Crystal record: CaZnGe2N4 (I-4)

This crystal was built from CaZnSi2N4 (I-4) by replacing Si by Ge.

Method
VASP relaxed the cell in PBEsol, with PBE PAW potentials (N, Ca_sv, Zn, Ge_d), a 520 eV cutoff, Gaussian smearing of 0.02 eV. A copy was also relaxed with the hybrid HSE06 (VASP), the machine-learned potential MACE-MPA-0 and r2SCAN (GPAW).

Computing times, on virtual CPUs of a shared Intel Xeon server
Method | k-points | One run
PBEsol (VASP) | 7×7×7 | not given
r2SCAN (GPAW) | 7×7×7 | 7.5 min on 8 CPUs
HSE06 (VASP) | 3×3×3 | not given
RPA@r2SCAN (VASP) | n/a | not given
MACE-MPA-0 | n/a | under 1 s on 1 CPU
One run is the wall time to compute the 8-atom cell from scratch, at fixed geometry with those k-points, plus any analysis of its bands, orbitals and charges, which differs between methods. Semilocal runs correct the energies, forces and stresses of HSE06 (VASP) for a coarse k-mesh, and a single run's time leaves them out. The RPA's time for a cell covers about twenty starts of its program, on the primitive cell and several k-meshes, which count as one run.

The HSE06 k-mesh is coarse, which can put its gap about 0.05 eV off.

Properties
Property | PBEsol | HSE06 | MACE-MPA-0 | r2SCAN
Band gap (eV) | 1.68 | 3.13 | n/a | 2.13
Formation energy (eV/atom) | −0.491 | −0.430 | −0.409 | −0.472
Volume per atom (Å³) | 12.39 | 12.47 | 12.84 | 12.46
Mean static permittivity | 12.0 | n/a | n/a | n/a
Bulk modulus (GPa) | 138 | n/a | 134 | n/a
Harmonic-mean electron mass (m_e) | 0.193 | 0.221 | n/a | 0.204
Harmonic-mean hole mass (m_e) | 1.72 | n/a | n/a | 1.82

In PBEsol the gap is indirect; the valence edge is mainly N p; the conduction edge is mainly N s and Zn s.

Stability
At 0 K, PBEsol finds no imaginary vibration at the zone centre. The RPA's numerical error is about 5 meV per atom in a crystal with a clear gap and 15 in one without, or at times three times that, so it doesn't resolve smaller differences. In RPA@r2SCAN (VASP), at the PBEsol geometry and so with some strain energy, this crystal's formation energy from the elements is −0.450 eV/atom.

Structure
The crystal is tetragonal (I-4). Its primitive cell in POSCAR format:
CaZnGe2N4
1.0
-2.4764 2.4764 4.0421
2.4764 -2.4764 4.0421
2.4764 2.4764 -4.0421
N Ge Ca Zn
4 2 1 1
Direct
0.4418 0.8671 0.0371
0.1329 0.17 0.5747
0.83 0.4047 0.9629
0.5953 0.5582 0.4253
0.5 0.5 0
0.75 0.25 0.5
0 0 0
0.25 0.75 0.5

Ca has 4 N at 2.30 Å; Zn has 4 N at 2.11 Å; Ge has 4 N at 1.86 to 1.88 Å.